Relaxed structures: SrMn2Sb2

In SrMn2Sb2, one Sb atom in 12 was replaced by Ge, Sn or Te. All runs used one cell of 30 atoms, in which the atoms and the lattice relaxed.

SrMn2Sb2 (P-3m1), spin-polarized, relaxed in r2SCAN:
{"group": "P-3m1", "cell": {"a": 4.587, "c": 7.755}, "sites": [["Mn", "2d", "1/3", "2/3", 0.6172], ["Sb", "2d", "1/3", "2/3", 0.2666], ["Sr", "1a", 0, 0, 0]]}

SrMn2Sb2 (P-3m1), spin-polarized, relaxed in PBEsol:
{"group": "P-3m1", "cell": {"a": 4.407, "c": 7.676}, "sites": [["Mn", "2d", "1/3", "2/3", 0.609], ["Sb", "2d", "1/3", "2/3", 0.2708], ["Sr", "1a", 0, 0, 0]]}

SrMn2Sb2 (P-3m1), spin-polarized, relaxed in r2SCAN+rVV10:
{"group": "P-3m1", "cell": {"a": 4.562, "c": 7.709}, "sites": [["Mn", "2d", "1/3", "2/3", 0.6172], ["Sb", "2d", "1/3", "2/3", 0.2658], ["Sr", "1a", 0, 0, 0]]}

Ge substituting for Sb in SrMn2Sb2 (P-3m1), 1 in 12, spin-polarized, relaxed in r2SCAN:
{"group": "P31m", "cell": {"a": 7.863, "c": 15.559}, "sites": [["Ge", "1a", 0, 0, 0.3667], ["Mn", "1a", 0, 0, 0.202], ["Mn", "1a", 0, 0, 0.6898], ["Mn", "2b", "1/3", "2/3", 0.1915], ["Mn", "2b", "1/3", "2/3", 0.691], ["Mn", "3c", 0, 0.6663, 0.807], ["Mn", "3c", 0, 0.6865, 0.3122], ["Sb", "1a", 0, 0, 0.8654], ["Sb", "2b", "1/3", "2/3", 0.3648], ["Sb", "2b", "1/3", "2/3", 0.8663], ["Sb", "3c", 0, 0.6643, 0.6324], ["Sb", "3c", 0, 0.6692, 0.1355], ["Sr", "3c", 0, 0.3232, 0.4935], ["Sr", "3c", 0, 0.3332, 0.0024]]}

Ge substituting for Sb in SrMn2Sb2 (P-3m1), 1 in 12, spin-polarized, relaxed in PBEsol:
{"group": "P31m", "cell": {"a": 7.578, "c": 15.373}, "sites": [["Ge", "1a", 0, 0, 0.3656], ["Mn", "1a", 0, 0, 0.2067], ["Mn", "1a", 0, 0, 0.6945], ["Mn", "2b", "1/3", "2/3", 0.1946], ["Mn", "2b", "1/3", "2/3", 0.6961], ["Mn", "3c", 0, 0.6661, 0.8024], ["Mn", "3c", 0, 0.6863, 0.3077], ["Sb", "1a", 0, 0, 0.8639], ["Sb", "2b", "1/3", "2/3", 0.3623], ["Sb", "2b", "1/3", "2/3", 0.8648], ["Sb", "3c", 0, 0.6636, 0.6338], ["Sb", "3c", 0, 0.6708, 0.1377], ["Sr", "3c", 0, 0.3236, 0.494], ["Sr", "3c", 0, 0.3343, 0.0023]]}

Ge substituting for Sb in SrMn2Sb2 (P-3m1), 1 in 12, spin-polarized, relaxed in r2SCAN+rVV10:
{"group": "P31m", "cell": {"a": 7.817, "c": 15.48}, "sites": [["Ge", "1a", 0, 0, 0.6325], ["Mn", "1a", 0, 0, 0.31], ["Mn", "1a", 0, 0, 0.7977], ["Mn", "2b", "1/3", "2/3", 0.3088], ["Mn", "2b", "1/3", "2/3", 0.8085], ["Mn", "3c", 0, 0.3136, 0.688], ["Mn", "3c", 0, 0.3337, 0.1932], ["Sb", "1a", 0, 0, 0.1343], ["Sb", "2b", "1/3", "2/3", 0.1334], ["Sb", "2b", "1/3", "2/3", 0.635], ["Sb", "3c", 0, 0.3307, 0.8649], ["Sb", "3c", 0, 0.3359, 0.368], ["Sr", "3c", 0, 0.6667, 0.9977], ["Sr", "3c", 0, 0.6768, 0.5063]]}

Sn substituting for Sb in SrMn2Sb2 (P-3m1), 1 in 12, spin-polarized, relaxed in r2SCAN:
{"group": "P31m", "cell": {"a": 7.907, "c": 15.623}, "sites": [["Mn", "1a", 0, 0, 0.1941], ["Mn", "1a", 0, 0, 0.691], ["Mn", "2b", "1/3", "2/3", 0.1907], ["Mn", "2b", "1/3", "2/3", 0.6923], ["Mn", "3c", 0, 0.6662, 0.8083], ["Mn", "3c", 0, 0.6719, 0.3086], ["Sb", "1a", 0, 0, 0.8658], ["Sb", "2b", "1/3", "2/3", 0.3648], ["Sb", "2b", "1/3", "2/3", 0.8667], ["Sb", "3c", 0, 0.6655, 0.6344], ["Sb", "3c", 0, 0.6666, 0.1332], ["Sn", "1a", 0, 0, 0.3689], ["Sr", "3c", 0, 0.332, 0.4985], ["Sr", "3c", 0, 0.3325, 0.0007]]}

Sn substituting for Sb in SrMn2Sb2 (P-3m1), 1 in 12, spin-polarized, relaxed in PBEsol:
{"group": "P31m", "cell": {"a": 7.618, "c": 15.441}, "sites": [["Mn", "1a", 0, 0, 0.3044], ["Mn", "1a", 0, 0, 0.8027], ["Mn", "2b", "1/3", "2/3", 0.3032], ["Mn", "2b", "1/3", "2/3", 0.8047], ["Mn", "3c", 0, 0.3302, 0.6961], ["Mn", "3c", 0, 0.3338, 0.196], ["Sb", "1a", 0, 0, 0.1358], ["Sb", "2b", "1/3", "2/3", 0.135], ["Sb", "2b", "1/3", "2/3", 0.6369], ["Sb", "3c", 0, 0.3331, 0.8648], ["Sb", "3c", 0, 0.3345, 0.3641], ["Sn", "1a", 0, 0, 0.6334], ["Sr", "3c", 0, 0.6672, 0.9984], ["Sr", "3c", 0, 0.6675, 0.502]]}

Sn substituting for Sb in SrMn2Sb2 (P-3m1), 1 in 12, spin-polarized, relaxed in r2SCAN+rVV10:
{"group": "P31m", "cell": {"a": 7.862, "c": 15.534}, "sites": [["Mn", "1a", 0, 0, 0.309], ["Mn", "1a", 0, 0, 0.8057], ["Mn", "2b", "1/3", "2/3", 0.3076], ["Mn", "2b", "1/3", "2/3", 0.8091], ["Mn", "3c", 0, 0.3282, 0.6916], ["Mn", "3c", 0, 0.3338, 0.1918], ["Sb", "1a", 0, 0, 0.1339], ["Sb", "2b", "1/3", "2/3", 0.133], ["Sb", "2b", "1/3", "2/3", 0.6348], ["Sb", "3c", 0, 0.3333, 0.8672], ["Sb", "3c", 0, 0.3344, 0.366], ["Sn", "1a", 0, 0, 0.6306], ["Sr", "3c", 0, 0.6674, 0.9992], ["Sr", "3c", 0, 0.6678, 0.5014]]}

Te substituting for Sb in SrMn2Sb2 (P-3m1), 1 in 12, spin-polarized, relaxed in r2SCAN:
{"group": "P31m", "cell": {"a": 7.946, "c": 15.467}, "sites": [["Mn", "1a", 0, 0, 0.1863], ["Mn", "1a", 0, 0, 0.6917], ["Mn", "2b", "1/3", "2/3", 0.1914], ["Mn", "2b", "1/3", "2/3", 0.6909], ["Mn", "3c", 0, 0.6559, 0.3076], ["Mn", "3c", 0, 0.6671, 0.8092], ["Sb", "1a", 0, 0, 0.8671], ["Sb", "2b", "1/3", "2/3", 0.3681], ["Sb", "2b", "1/3", "2/3", 0.8664], ["Sb", "3c", 0, 0.6665, 0.1336], ["Sb", "3c", 0, 0.6679, 0.6334], ["Sr", "3c", 0, 0.3341, 0.9988], ["Sr", "3c", 0, 0.3369, 0.5028], ["Te", "1a", 0, 0, 0.3651]]}

Te substituting for Sb in SrMn2Sb2 (P-3m1), 1 in 12, spin-polarized, relaxed in PBEsol:
{"group": "P31m", "cell": {"a": 7.648, "c": 15.283}, "sites": [["Mn", "1a", 0, 0, 0.3054], ["Mn", "1a", 0, 0, 0.8079], ["Mn", "2b", "1/3", "2/3", 0.3056], ["Mn", "2b", "1/3", "2/3", 0.8038], ["Mn", "3c", 0, 0.3332, 0.195], ["Mn", "3c", 0, 0.34, 0.6955], ["Sb", "1a", 0, 0, 0.1358], ["Sb", "2b", "1/3", "2/3", 0.1358], ["Sb", "2b", "1/3", "2/3", 0.6337], ["Sb", "3c", 0, 0.3325, 0.3647], ["Sb", "3c", 0, 0.3341, 0.8645], ["Sr", "3c", 0, 0.6645, 0.4985], ["Sr", "3c", 0, 0.6668, 0.0005], ["Te", "1a", 0, 0, 0.6369]]}

Te substituting for Sb in SrMn2Sb2 (P-3m1), 1 in 12, spin-polarized, relaxed in r2SCAN+rVV10:
{"group": "P31m", "cell": {"a": 7.901, "c": 15.376}, "sites": [["Mn", "1a", 0, 0, 0.1867], ["Mn", "1a", 0, 0, 0.6918], ["Mn", "2b", "1/3", "2/3", 0.1915], ["Mn", "2b", "1/3", "2/3", 0.691], ["Mn", "3c", 0, 0.6567, 0.3077], ["Mn", "3c", 0, 0.6671, 0.8091], ["Sb", "1a", 0, 0, 0.8675], ["Sb", "2b", "1/3", "2/3", 0.3685], ["Sb", "2b", "1/3", "2/3", 0.8668], ["Sb", "3c", 0, 0.6665, 0.1332], ["Sb", "3c", 0, 0.6679, 0.6329], ["Sr", "3c", 0, 0.3343, 0.999], ["Sr", "3c", 0, 0.3366, 0.5025], ["Te", "1a", 0, 0, 0.3656]]}
